PdCd2 (I4/mcm)

This crystal was derived from PdPb2 (I4/mcm) by replacing Pb by Cd.

How was it computed?
VASP relaxed the cell in PBEsol, with PBE PAW potentials (Pd, Cd), a 500 eV cutoff, Gaussian smearing of 0.1 eV. A copy was also relaxed with the machine-learned potential SevenNet-0.

Computing times, on virtual CPUs of a shared server
Method | k-points | One run
PBEsol (VASP) | 8×8×8 | 81 s on 1 CPU
r2SCAN (VASP) | 8×8×8 | 5 min on 1 CPU
SevenNet-0 | n/a | under 1 s on 1 CPU
One run is the wall time to compute the 6-atom cell from scratch, at fixed geometry with those k-points, plus any analysis of its bands, orbitals and charges, which differs between methods.

The density of states is a broadened average over interpolated bands, and can be 20% or more from the value at the Fermi level itself. The orbitals' densities at the program's own Fermi level add up to more than the PBEsol density of states. Two such values in three are over 10% too low, and some by half. PBEsol: This metal's shear constants change too much with the k-mesh or smearing to give.

Where are the atoms?
The crystal is tetragonal (I4/mcm). Its primitive cell in POSCAR format:
PdCd2
1.0
-3.1954 3.1954 2.8231
3.1954 -3.1954 2.8231
3.1954 3.1954 -2.8231
Pd Cd
2 4
Direct
0.25 0.25 0
0.75 0.75 0
0.6706 0.8294 0.5
0.8294 0.3294 0.1588
0.3294 0.1706 0.5
0.1706 0.6706 0.8412

What does the calculation predict?
Property | Method and value
Formation energy (eV/atom) | PBEsol gives −0.255, SevenNet-0 gives −0.322
Volume per atom (Å³) | PBEsol gives 19.22, SevenNet-0 gives 20.28
Bulk modulus (GPa) | PBEsol gives 69, SevenNet-0 gives 63
Density of states at E_F (states/eV per atom) | PBEsol gives 0.26
Highest phonon at Γ (cm⁻¹) | PBEsol gives 217, SevenNet-0 gives 185

It has no band gap in PBEsol, and the states at the Fermi level are mainly Pd d and Cd p.

What is known of its stability?
At 0 K, PBEsol finds no imaginary vibration at the zone centre.